Relaxed structures: CsLiWO4

In CsLiWO4, every W atom was replaced by Mo or Te. Each began in the structure of CsLiWO4, and the atoms and the lattice relaxed within its symmetry.

CsLiWO4 (I-4), relaxed in PBE (VASP):
{"group": "I-4", "cell": {"a": 5.996, "c": 8.394}, "sites": [["Cs", "2a", 0, 0, 0], ["Li", "2c", 0, 0.5, 0.25], ["O", "8g", 0.0633, 0.237, 0.3765], ["W", "2b", 0, 0, 0.5]]}

CsLiMoO4 (I-4), relaxed in PBE (VASP):
{"group": "I-4", "cell": {"a": 5.976, "c": 8.35}, "sites": [["Cs", "2a", 0, 0, 0], ["Li", "2c", 0, 0.5, 0.25], ["Mo", "2b", 0, 0, 0.5], ["O", "8g", 0.0613, 0.2356, 0.3772]]}
